Crystal record: Sr2HfTiSe6 (P4mm)

This crystal was modelled from Sr2HfSnO6 (P4mm; itself made from Sr2ZrTiO6 by substitution) by replacing O by Se, then replacing Sn by Ti.

The geometry is from r2SCAN (VASP, 450 eV cutoff) under symmetry constraints. Values from PBEsol (VASP), the machine-learned potential SevenNet-0 and optPBE-vdW (VASP) follow a separate relaxation.

Computing times, on virtual CPUs of a shared Intel Xeon server
Method | k-points | One run
r2SCAN (VASP) | 6×6×3 | 4.3 min on 2 CPUs
PBEsol (VASP) | 6×6×3 | 4.9 min on 1 CPU
optPBE-vdW (VASP) | 6×6×3 | 4.9 min on 2 CPUs
HSE06 (VASP) | 6×6×4 | 18 min on 16 CPUs
SevenNet-0 | n/a | under 1 s on 1 CPU
One run is the wall time to compute the 10-atom cell from scratch, at fixed geometry with those k-points, plus any analysis of its bands, orbitals and charges, which differs between methods. HSE06 (VASP) takes its exact exchange from every second k-point along each axis.

A machine-learned potential finds that this structure, once disturbed, distorts and gains at least 132 meV per atom. optPBE-vdW is a nonlocal van der Waals functional whose exchange was fitted to molecular dimers. The density of states is a broadened average over interpolated bands, and can be 20% or more from the value at the Fermi level itself.

The crystal is tetragonal (P4mm). Its primitive cell in POSCAR format:
Sr2HfTiSe6
1.0
5.1069 0 0
0 5.1069 0
0 0 10.3237
Se Sr Ti Hf
6 2 1 1
Direct
0.5 0 0.2382
0 0.5 0.2382
0.5 0 0.7398
0 0.5 0.7398
0 0 0.9746
0 0 0.4855
0.5 0.5 0.0215
0.5 0.5 0.5424
0 0 0.7155
0 0 0.2166

Property | r2SCAN | PBEsol | SevenNet-0 | optPBE-vdW
Formation energy (eV/atom) | −1.596 | −1.367 | −1.413 | −1.411
Volume per atom (Å³) | 26.92 | 26.19 | 27.86 | 27.54
Density of states at E_F (states/eV per atom) | 0.14 | 0.18 | n/a | 0.18

It has no band gap in r2SCAN, and the states at the Fermi level are mainly Se p. It has none in HSE06 either.

At 0 K, SevenNet-0 finds it unstable, with imaginary vibration at the zone centre (down to 79i cm⁻¹).